Computed properties of CaZn3Al (I4mm)

The starting structure is a calculated one from the Alexandria database (agm003719849).

How was it computed?
Structure relaxed by r2SCAN in our DFT code. Relaxed separately: PBEsol (our DFT code), the machine-learned potential PET-MAD-S 1.6 and r2SCAN+D3(BJ) (our DFT code).

Computing times, on virtual CPUs of a shared AMD EPYC server
Method | k-points | One run
r2SCAN (our DFT code) | 10×10×10 | 52 s on 1 CPU
r2SCAN (GPAW) | 10×10×10 | not given
PBEsol (our DFT code) | 10×10×10 | 34 s on 1 CPU
r2SCAN+D3(BJ) (our DFT code) | 10×10×10 | 32 s on 1 CPU
HSE06 (our DFT code) | 10×10×10 | 53 s on 8 CPUs
HSEsol (our DFT code) | 10×10×10 | 53 s on 8 CPUs
PET-MAD-S 1.6 | n/a | under 1 s on 1 CPU
One run is the wall time to compute the 5-atom cell from scratch, at fixed geometry with those k-points, plus any analysis of its bands, orbitals and charges, which differs between methods.

The density of states is a broadened average over interpolated bands, and can be 20% or more from the value at the Fermi level itself.

Where are the atoms?
data_CaZn3Al
_symmetry_space_group_name_H-M 'I4mm'
_symmetry_Int_Tables_number 107
_cell_length_a 4.246
_cell_length_b 4.246
_cell_length_c 10.576
_cell_angle_alpha 90
_cell_angle_beta 90
_cell_angle_gamma 90
loop_
_atom_site_label
_atom_site_fract_x
_atom_site_fract_y
_atom_site_fract_z
Al1 0 0 0.3778
Ca1 0 0 0.0003
Zn1 0 0 0.6142
Zn2 0 0.5 0.2446

What is known of its stability?
At 0 K, PBEsol finds no imaginary vibration at the zone centre, though PET-MAD-S 1.6 finds it unstable, with imaginary vibration in a supercell of 40 atoms (down to 30i cm⁻¹).

What does the calculation predict?
Property | Method and value
Formation energy (eV/atom) | r2SCAN gives −0.245, PBEsol gives −0.210, PET-MAD-S 1.6 gives −0.267, r2SCAN+D3(BJ) gives −0.235
Volume per atom (Å³) | r2SCAN gives 19.06, PBEsol gives 18.66, PET-MAD-S 1.6 gives 18.90, r2SCAN+D3(BJ) gives 18.63
Bulk modulus (GPa) | PBEsol gives 62, PET-MAD-S 1.6 gives 61
Density of states at E_F (states/eV per atom) | r2SCAN gives 0.39, PBEsol gives 0.42, r2SCAN+D3(BJ) gives 0.38
Shear modulus (GPa) | PET-MAD-S 1.6 gives 25
Debye temperature from elasticity (K) | PET-MAD-S 1.6 gives 293

It has no band gap in r2SCAN. It has none in HSE06 or HSEsol either.